Relaxed structures: GeSi3O8

In GeSi3O8, one Si atom in 6 (site 2 of 2) was replaced by B, Al or Sb. All runs used one cell of 24 atoms, in which the atoms and the lattice relaxed.

B substituting for Si (site 2 of 2) in GeSi3O8 (P-4), 1 in 6, spin-polarized, relaxed in PBEsol (VASP):
{"group": "I-4", "cell": {"a": 6.865, "c": 14.806}, "sites": [["B", "2c", 0, 0.5, 0.25], ["Ge", "2a", 0, 0, 0], ["Ge", "2b", 0, 0, 0.5], ["O", "8g", 0.0505, 0.1983, 0.4309], ["O", "8g", 0.0595, 0.6627, 0.1927], ["O", "8g", 0.0723, 0.6878, 0.6916], ["O", "8g", 0.0776, 0.1879, 0.9307], ["Si", "2d", 0, 0.5, 0.75], ["Si", "8g", 0.236, 0.2568, 0.368]]}

Al substituting for Si (site 2 of 2) in GeSi3O8 (P-4), 1 in 6, spin-polarized, relaxed in PBEsol (VASP):
{"group": "I-4", "cell": {"a": 7.164, "c": 15.093}, "sites": [["Al", "2c", 0, 0.5, 0.25], ["Ge", "2a", 0, 0, 0], ["Ge", "2b", 0, 0, 0.5], ["O", "8g", 0.0619, 0.1915, 0.9354], ["O", "8g", 0.078, 0.6829, 0.1835], ["O", "8g", 0.0791, 0.669, 0.689], ["O", "8g", 0.0852, 0.1802, 0.435], ["Si", "2d", 0, 0.5, 0.75], ["Si", "8g", 0.2402, 0.251, 0.8742]]}

Sb substituting for Si (site 2 of 2) in GeSi3O8 (P-4), 1 in 6, spin-polarized, relaxed in PBEsol (VASP):
{"group": "I-4", "cell": {"a": 7.17, "c": 15.049}, "sites": [["Ge", "2a", 0, 0, 0], ["Ge", "2b", 0, 0, 0.5], ["O", "8g", 0.0479, 0.204, 0.9404], ["O", "8g", 0.0661, 0.7214, 0.1767], ["O", "8g", 0.0744, 0.6695, 0.6879], ["O", "8g", 0.0889, 0.1801, 0.4349], ["Sb", "2c", 0, 0.5, 0.25], ["Si", "2d", 0, 0.5, 0.75], ["Si", "8g", 0.2277, 0.2563, 0.8783]]}
